Hexagonal Mg2SbS2 from first principles

This crystal was modelled from Mg2SbTe2 (P63/mmc; itself made from Ni2SbTe2 by substitution) by replacing Te by S.

Method
VASP relaxed the cell in r2SCAN+D3(BJ), with PBE PAW potentials (Mg, S, Sb), a 450 eV cutoff, Gaussian smearing of 0.1 eV. A copy was also relaxed with PBE+D3(BJ) (VASP) and r2SCAN+D4 (VASP).

Computing times, on virtual CPUs of a shared server
Method | k-points | One run
r2SCAN+D3(BJ) (VASP) | 9×9×2 | 31 s on 12 CPUs
PBE+D3(BJ) (VASP) | 9×9×2 | 70 s on 1 CPU
r2SCAN+D4 (VASP) | 9×9×2 | 3.9 min on 2 CPUs
One run is the wall time to compute the 10-atom cell from scratch, at fixed geometry with those k-points, plus any analysis of its bands, orbitals and charges, which differs between methods.

A machine-learned potential finds that this structure, once disturbed, distorts and gains at least 368 meV per atom. The density of states is a broadened average over interpolated bands, and can be 20% or more from the value at the Fermi level itself. The formation energy's elemental references include the S8 molecule.

Structure
data_Mg2SbS2
_symmetry_space_group_name_H-M 'P63/mmc'
_symmetry_Int_Tables_number 194
_cell_length_a 3.928
_cell_length_b 3.928
_cell_length_c 17.916
_cell_angle_alpha 90
_cell_angle_beta 90
_cell_angle_gamma 120
loop_
_atom_site_label
_atom_site_fract_x
_atom_site_fract_y
_atom_site_fract_z
Mg1 0 0 0.1148
Sb1 0.3333 0.6667 0.25
S1 0.6667 0.3333 0.0799

Stability
At 0 K, PBE+D3(BJ) finds it unstable, with imaginary vibration at the zone centre (down to 37i cm⁻¹).

Properties
Formation energy (eV/atom): r2SCAN+D3(BJ) gives −0.672, PBE+D3(BJ) gives −0.598, r2SCAN+D4 gives −0.683
Volume per atom (Å³): r2SCAN+D3(BJ) gives 23.94, PBE+D3(BJ) gives 22.99, r2SCAN+D4 gives 24.44
Density of states at E_F (states/eV per atom): r2SCAN+D3(BJ) gives 0.83, PBE+D3(BJ) gives 0.78, r2SCAN+D4 gives 0.86
Highest phonon at Γ (cm⁻¹): PBE+D3(BJ) gives 402

It has no band gap in r2SCAN+D3(BJ), and the states at the Fermi level are mainly Sb p and S p.